Relaxed structures: CuBiNF

In CuBiNF, every Cu atom was replaced by Li, Ag or Au. Each began in the structure of CuBiNF, and the atoms and the lattice relaxed within its symmetry.

CuBiNF (P3m1), unstable to distortion according to a learned potential, relaxed in rev-vdW-DF2 (VASP):
{"group": "P3m1", "cell": {"a": 3.398, "c": 6.814}, "sites": [["Bi", "1c", "2/3", "1/3", 0.9914], ["Cu", "1a", 0, 0, 0.5468], ["F", "1c", "2/3", "1/3", 0.4042], ["N", "1a", 0, 0, 0.8183]]}

CuBiNF (P3m1), unstable to distortion according to a learned potential, relaxed in optB88-vdW (CP2K):
{"group": "P3m1", "cell": {"a": 3.458, "c": 6.849}, "sites": [["Bi", "1c", "2/3", "1/3", 0.989], ["Cu", "1a", 0, 0, 0.5437], ["F", "1c", "2/3", "1/3", 0.4103], ["N", "1a", 0, 0, 0.8176]]}

AgBiNF (P3m1), unstable to distortion according to a learned potential, relaxed in rev-vdW-DF2 (VASP):
{"group": "P3m1", "cell": {"a": 3.465, "c": 7.189}, "sites": [["Ag", "1a", 0, 0, 0.5514], ["Bi", "1c", "2/3", "1/3", 0.0013], ["F", "1c", "2/3", "1/3", 0.3606], ["N", "1a", 0, 0, 0.8473]]}

AgBiNF (P3m1), unstable to distortion according to a learned potential, relaxed in optB88-vdW (CP2K):
{"group": "P3m1", "cell": {"a": 3.533, "c": 7.22}, "sites": [["Ag", "1a", 0, 0, 0.5481], ["Bi", "1c", "2/3", "1/3", 0.9997], ["F", "1c", "2/3", "1/3", 0.3644], ["N", "1a", 0, 0, 0.8484]]}

AuBiNF (P3m1), unstable to distortion according to a learned potential, relaxed in rev-vdW-DF2 (VASP):
{"group": "P3m1", "cell": {"a": 3.422, "c": 7.32}, "sites": [["Au", "1a", 0, 0, 0.5683], ["Bi", "1c", "2/3", "1/3", 0.004], ["F", "1c", "2/3", "1/3", 0.3436], ["N", "1a", 0, 0, 0.8447]]}

AuBiNF (P3m1), unstable to distortion according to a learned potential, relaxed in optB88-vdW (CP2K):
{"group": "P3m1", "cell": {"a": 3.489, "c": 7.345}, "sites": [["Au", "1a", 0, 0, 0.5675], ["Bi", "1c", "2/3", "1/3", 0.0029], ["F", "1c", "2/3", "1/3", 0.3444], ["N", "1a", 0, 0, 0.8458]]}
